Relaxed structures: ScRh3B

In ScRh3B, every Sc atom was replaced by Y or Lu. Each began in the structure of ScRh3B, and the atoms and the lattice relaxed within its symmetry.

LuRh3B (Pm-3m), relaxed in PBE (CP2K):
{"group": "Pm-3m", "cell": {"a": 4.181}, "sites": [["B", "1b", 0.5, 0.5, 0.5], ["Lu", "1a", 0, 0, 0], ["Rh", "3c", 0, 0.5, 0.5]]}

LuRh3B (Pm-3m), held on the lattice of ScRh3B, relaxed in PBEsol (our DFT code):
{"group": "Pm-3m", "cell": {"a": 4.071}, "sites": [["B", "1b", 0.5, 0.5, 0.5], ["Lu", "1a", 0, 0, 0], ["Rh", "3c", 0, 0.5, 0.5]]}

LuRh3B (Pm-3m), held on the lattice of ScRh3B, relaxed in LDA (GPAW):
{"group": "Pm-3m", "cell": {"a": 4.044}, "sites": [["B", "1b", 0.5, 0.5, 0.5], ["Lu", "1a", 0, 0, 0], ["Rh", "3c", 0, 0.5, 0.5]]}

LuRh3B (Pm-3m), held on the lattice of ScRh3B, relaxed in PBE (CP2K):
{"group": "Pm-3m", "cell": {"a": 4.128}, "sites": [["B", "1b", 0.5, 0.5, 0.5], ["Lu", "1a", 0, 0, 0], ["Rh", "3c", 0, 0.5, 0.5]]}
